Computed properties of ZnN6 (C2)

The starting structure is a calculated one from the Materials Cloud three-dimensional crystals database, as copied in the data set Massive Atomic Diversity.

HSE06: hybrid DFT (our DFT code), gave the structure
r2SCAN: meta-GGA DFT (our DFT code), relaxed for itself
PET-OMat-S: machine-learned potential, relaxed for itself
HISS: hybrid DFT (our DFT code), relaxed for itself

Computing times, on virtual CPUs of a shared AMD EPYC server
Method | k-points | One run
HSE06 (our DFT code) | 6×6×4 | 2.5 min on 4 CPUs
HSE06 (VASP) | 2×2×2 | not given
r2SCAN (our DFT code) | 6×6×4 | 1.9 min on 1 CPU
LAK (VASP) | 6×6×4 | not given
TASK (VASP) | 6×6×4 | not given
HISS (our DFT code) | 2×2×2 | 36 s on 1 CPU
PET-OMat-S | n/a | under 1 s on 1 CPU
One run is the wall time to compute the 14-atom cell from scratch, at fixed geometry with those k-points, plus any analysis of its bands, orbitals and charges, which differs between methods. Semilocal runs correct the energies, forces and stresses of HSE06 (VASP) and HISS (our DFT code) for a coarse k-mesh, and a single run's time leaves them out.

HISS is a doubly range-separated hybrid on PBE, with exact exchange only at middle range.

The crystal is monoclinic (C2). Its primitive cell in extended XYZ format, in Å:
14
Lattice="5.5826 -2.8905 -0.1212 5.5826 2.8905 -0.1212 -3.0733 0 6.5993" pbc="T T T"
N 5.583 -0.265 -0.121
N 5.583 0.859 -0.121
N 5.583 2.079 -0.121
N 4.046 -1.958 3.178
N 4.422 -1.913 4.273
N 3.67 -1.913 2.084
N 5.845 0.92 3.247
N 2.247 0.92 3.11
N 5.651 1.033 4.35
N 2.441 1.033 2.007
N 5.424 1.178 5.536
N 2.668 1.178 0.821
Zn -1.273 -0.036 6.099
Zn 9.365 -0.036 0.258

Zn has 4 N at 1.99 to 2.06 Å.

Property | HSE06 | r2SCAN | PET-OMat-S | HISS
Formation energy (eV/atom) | 0.476 | 0.396 | 0.286 | n/a
Bulk modulus (GPa) | n/a | n/a | 15 | 16
Shear modulus (GPa) | n/a | n/a | 6 | 8

In VASP, HSE06 gives a formation energy of 0.429 eV/atom. TASK in the program GPAW has no result, as it didn't converge within the allowed steps.

At 0 K, PBEsol in our DFT code finds no imaginary vibration at the zone centre. In HSE06 it is unstable against its elements.